Relaxed structures: PbBi2Te4

One point defect at a time was put into PbBi2Te4: Bi-on-Pb antisite; Cu interstitial. The perfect cell has 28 atoms. Its lattice was held, and the atoms relaxed.

PbBi2Te4 (R3m), relaxed in rev-vdW-DF2 (VASP):
{"group": "R3m", "cell": {"a": 4.467, "c": 42.355}, "sites": [["Bi", "3a", 0, 0, 0.571], ["Bi", "3a", 0, 0, 0.9998], ["Pb", "3a", 0, 0, 0.4318], ["Te", "3a", 0, 0, 0.1376], ["Te", "3a", 0, 0, 0.2875], ["Te", "3a", 0, 0, 0.7078], ["Te", "3a", 0, 0, 0.8646]]}

A neutral Bi-on-Pb antisite in PbBi2Te4 (R3m), 28-atom cell, relaxed in rev-vdW-DF2 (VASP):
{"group": "R3m", "cell": {"a": 8.935, "c": 42.355}, "sites": [["Bi", "3a", 0, 0, 0.4284], ["Bi", "3a", 0, 0, 0.567], ["Bi", "3a", 0, 0, 0.9998], ["Bi", "9b", 0.0007, 0.5004, 0.0002], ["Bi", "9b", 0.0012, 0.5006, 0.4286], ["Pb", "9b", 0.005, 0.5025, 0.57], ["Te", "3a", 0, 0, 0.1349], ["Te", "3a", 0, 0, 0.2922], ["Te", "3a", 0, 0, 0.7124], ["Te", "3a", 0, 0, 0.863], ["Te", "9b", 0.0012, 0.5006, 0.712], ["Te", "9b", 0.0027, 0.5014, 0.2917], ["Te", "9b", 0.1668, 0.3336, 0.468], ["Te", "9b", 0.1678, 0.3355, 0.1969]]}

A neutral Cu interstitial in PbBi2Te4 (R3m), 28-atom cell, relaxed in rev-vdW-DF2 (VASP):
{"group": "R3m", "cell": {"a": 8.935, "c": 42.355}, "sites": [["Bi", "3a", 0, 0, 0.5097], ["Bi", "3a", 0, 0, 0.9368], ["Bi", "9b", 0.0032, 0.5016, 0.507], ["Bi", "9b", 0.0082, 0.5041, 0.9347], ["Cu", "3a", 0, 0, 0.7001], ["Pb", "3a", 0, 0, 0.0827], ["Pb", "9b", 0.0081, 0.5041, 0.077], ["Te", "3a", 0, 0, 0.2188], ["Te", "3a", 0, 0, 0.3692], ["Te", "3a", 0, 0, 0.6382], ["Te", "3a", 0, 0, 0.7988], ["Te", "9b", 0.1675, 0.335, 0.9755], ["Te", "9b", 0.1679, 0.3358, 0.5527], ["Te", "9b", 0.1683, 0.3366, 0.1331], ["Te", "9b", 0.1705, 0.341, 0.7047]]}
